Relaxed structures: V4SiSb2

In V4SiSb2, one Si atom in 4 was replaced by Ga or Ge. All runs used one cell of 28 atoms, in which the atoms and the lattice relaxed.

V4SiSb2 (C2/c), relaxed in r2SCAN:
{"group": "C2/c", "cell": {"a": 10.896, "b": 9.856, "c": 4.648, "beta": 115.24}, "sites": [["Sb", "8f", 0.143, 0.357, 0.1431], ["Si", "4e", 0, 0.0001, 0.25], ["V", "8f", 0.084, 0.2041, 0.5843], ["V", "8f", 0.2041, 0.084, 0.2042]]}

V4SiSb2 (C2/c), relaxed in PBEsol:
{"group": "C2/c", "cell": {"a": 10.776, "b": 9.726, "c": 4.64, "beta": 115.5}, "sites": [["Sb", "8f", 0.1401, 0.36, 0.1402], ["Si", "4e", 0, 0, 0.25], ["V", "8f", 0.0857, 0.206, 0.5858], ["V", "8f", 0.206, 0.0857, 0.206]]}

V4SiSb2 (C2/c), relaxed in HSE06:
{"group": "C2/c", "cell": {"a": 10.82, "b": 9.794, "c": 4.6, "beta": 115.16}, "sites": [["Sb", "8f", 0.1408, 0.3593, 0.1406], ["Si", "4e", 0, 0.0001, 0.75], ["V", "8f", 0.0853, 0.2036, 0.5847], ["V", "8f", 0.2035, 0.0855, 0.2034]]}

Ga substituting for Si in V4SiSb2 (C2/c), 1 in 4, relaxed in r2SCAN:
{"group": "C2", "cell": {"a": 10.905, "b": 9.856, "c": 9.34, "beta": 115.35}, "sites": [["Ga", "2b", 0, 0.0008, 0.5], ["Sb", "4c", 0.1421, 0.3567, 0.697], ["Sb", "4c", 0.1429, 0.6432, 0.9461], ["Sb", "4c", 0.143, 0.6426, 0.4465], ["Sb", "4c", 0.1439, 0.3575, 0.1957], ["Si", "2a", 0, 0.9995, 0], ["Si", "4c", 0.0011, 0.9999, 0.2502], ["V", "4c", 0.0834, 0.2036, 0.917], ["V", "4c", 0.0849, 0.7952, 0.1668], ["V", "4c", 0.0851, 0.7922, 0.6707], ["V", "4c", 0.0865, 0.209, 0.4149], ["V", "4c", 0.2036, 0.9163, 0.9769], ["V", "4c", 0.205, 0.0841, 0.2263], ["V", "4c", 0.2076, 0.086, 0.7331], ["V", "4c", 0.2089, 0.9136, 0.4768]]}

Ga substituting for Si in V4SiSb2 (C2/c), 1 in 4, relaxed in PBEsol:
{"group": "C2", "cell": {"a": 10.788, "b": 9.73, "c": 9.325, "beta": 115.6}, "sites": [["Ga", "2b", 0, 0.0006, 0.5], ["Sb", "4c", 0.1393, 0.3597, 0.6953], ["Sb", "4c", 0.1399, 0.6399, 0.9446], ["Sb", "4c", 0.1401, 0.64, 0.4452], ["Sb", "4c", 0.1407, 0.3604, 0.1944], ["Si", "2a", 0, 0.9995, 0], ["Si", "4c", 0.0008, 0.9999, 0.25], ["V", "4c", 0.0853, 0.2056, 0.9181], ["V", "4c", 0.0863, 0.7934, 0.1673], ["V", "4c", 0.087, 0.7905, 0.6714], ["V", "4c", 0.088, 0.2105, 0.4159], ["V", "4c", 0.2057, 0.9144, 0.9781], ["V", "4c", 0.2066, 0.0856, 0.2271], ["V", "4c", 0.2095, 0.0877, 0.7334], ["V", "4c", 0.2104, 0.9123, 0.4777]]}

Ga substituting for Si in V4SiSb2 (C2/c), 1 in 4, relaxed in HSE06:
{"group": "C2", "cell": {"a": 10.826, "b": 9.785, "c": 9.261, "beta": 115.31}, "sites": [["Ga", "2b", 0, 0.0011, 0.5], ["Sb", "4c", 0.1394, 0.3589, 0.6951], ["Sb", "4c", 0.1402, 0.6409, 0.9444], ["Sb", "4c", 0.1408, 0.6405, 0.4454], ["Sb", "4c", 0.1416, 0.3598, 0.1946], ["Si", "2a", 0, 0.9996, 0], ["Si", "4c", 0.0016, 0.9996, 0.2506], ["V", "4c", 0.0853, 0.2031, 0.9167], ["V", "4c", 0.087, 0.7923, 0.6725], ["V", "4c", 0.0873, 0.7954, 0.168], ["V", "4c", 0.0888, 0.2091, 0.4148], ["V", "4c", 0.2032, 0.9145, 0.9762], ["V", "4c", 0.2052, 0.0859, 0.2264], ["V", "4c", 0.2073, 0.088, 0.7349], ["V", "4c", 0.2092, 0.9117, 0.4761]]}

Ge substituting for Si in V4SiSb2 (C2/c), 1 in 4, relaxed in r2SCAN:
{"group": "C2", "cell": {"a": 10.903, "b": 9.851, "c": 9.347, "beta": 115.38}, "sites": [["Ge", "2a", 0, 0.0007, 0], ["Sb", "4c", 0.1423, 0.357, 0.1969], ["Sb", "4c", 0.1427, 0.6429, 0.4462], ["Sb", "4c", 0.1429, 0.6426, 0.9465], ["Sb", "4c", 0.1433, 0.3574, 0.6958], ["Si", "2b", 0, 0.9995, 0.5], ["Si", "4c", 0.0011, 0.9999, 0.7481], ["V", "4c", 0.0837, 0.204, 0.4169], ["V", "4c", 0.0848, 0.7931, 0.1701], ["V", "4c", 0.0849, 0.7948, 0.6669], ["V", "4c", 0.0859, 0.208, 0.9152], ["V", "4c", 0.204, 0.9161, 0.4767], ["V", "4c", 0.2053, 0.0843, 0.7266], ["V", "4c", 0.2066, 0.0854, 0.2319], ["V", "4c", 0.208, 0.9141, 0.9768]]}

Ge substituting for Si in V4SiSb2 (C2/c), 1 in 4, relaxed in PBEsol:
{"group": "C2", "cell": {"a": 10.787, "b": 9.725, "c": 9.332, "beta": 115.63}, "sites": [["Ge", "2a", 0, 0.0005, 0], ["Sb", "4c", 0.1395, 0.3599, 0.1952], ["Sb", "4c", 0.1397, 0.6398, 0.4447], ["Sb", "4c", 0.14, 0.6399, 0.9451], ["Sb", "4c", 0.1402, 0.3604, 0.6945], ["Si", "2b", 0, 0.9995, 0.5], ["Si", "4c", 0.0009, 0.9999, 0.7479], ["V", "4c", 0.0855, 0.206, 0.4181], ["V", "4c", 0.0864, 0.7931, 0.6675], ["V", "4c", 0.0866, 0.7915, 0.1708], ["V", "4c", 0.0875, 0.2095, 0.9163], ["V", "4c", 0.206, 0.9142, 0.478], ["V", "4c", 0.207, 0.086, 0.7275], ["V", "4c", 0.2084, 0.0871, 0.2323], ["V", "4c", 0.2094, 0.9127, 0.9778]]}

Ge substituting for Si in V4SiSb2 (C2/c), 1 in 4, relaxed in HSE06:
{"group": "C2", "cell": {"a": 10.826, "b": 9.786, "c": 9.264, "beta": 115.31}, "sites": [["Ge", "2b", 0, 0.001, 0.5], ["Sb", "4c", 0.14, 0.3592, 0.6955], ["Sb", "4c", 0.1401, 0.6411, 0.9444], ["Sb", "4c", 0.1413, 0.6404, 0.4458], ["Sb", "4c", 0.1416, 0.3595, 0.1947], ["Si", "2a", 0, 0.9993, 0], ["Si", "4c", 0.0017, 0.9996, 0.2485], ["V", "4c", 0.0849, 0.2031, 0.9163], ["V", "4c", 0.0858, 0.7935, 0.671], ["V", "4c", 0.0869, 0.7952, 0.1683], ["V", "4c", 0.0874, 0.208, 0.415], ["V", "4c", 0.2033, 0.9152, 0.9759], ["V", "4c", 0.2052, 0.0858, 0.2262], ["V", "4c", 0.2059, 0.087, 0.7336], ["V", "4c", 0.2078, 0.9123, 0.4759]]}
